Relaxed structures: CuAlO2

In CuAlO2, one Al atom in 8 was replaced by Ga or Ge. All runs used one cell of 32 atoms, in which the atoms and the lattice relaxed.

Ga substituting for Al in CuAlO2 (P63/mmc), 1 in 8, relaxed in PBE (VASP):
{"group": "P-3m1", "cell": {"a": 5.8, "c": 11.432}, "sites": [["Al", "1b", 0, 0, 0.5], ["Al", "3e", 0, 0.5, 0], ["Al", "3f", 0, 0.5, 0.5], ["Cu", "2d", "1/3", "2/3", 0.7496], ["Cu", "6i", 0.1682, 0.3364, 0.2511], ["Ga", "1a", 0, 0, 0], ["O", "2d", "1/3", "2/3", 0.5846], ["O", "2d", "1/3", "2/3", 0.9144], ["O", "6i", 0.1666, 0.3333, 0.4158], ["O", "6i", 0.1721, 0.3441, 0.0865]]}

Ge substituting for Al in CuAlO2 (P63/mmc), 1 in 8, relaxed in PBE (VASP):
{"group": "P-3m1", "cell": {"a": 5.8, "c": 11.548}, "sites": [["Al", "1b", 0, 0, 0.5], ["Al", "3e", 0, 0.5, 0], ["Al", "3f", 0, 0.5, 0.5], ["Cu", "2d", "1/3", "2/3", 0.7494], ["Cu", "6i", 0.1725, 0.3449, 0.2529], ["Ge", "1a", 0, 0, 0], ["O", "2d", "1/3", "2/3", 0.5846], ["O", "2d", "1/3", "2/3", 0.9163], ["O", "6i", 0.1667, 0.3335, 0.4167], ["O", "6i", 0.17, 0.34, 0.0866]]}
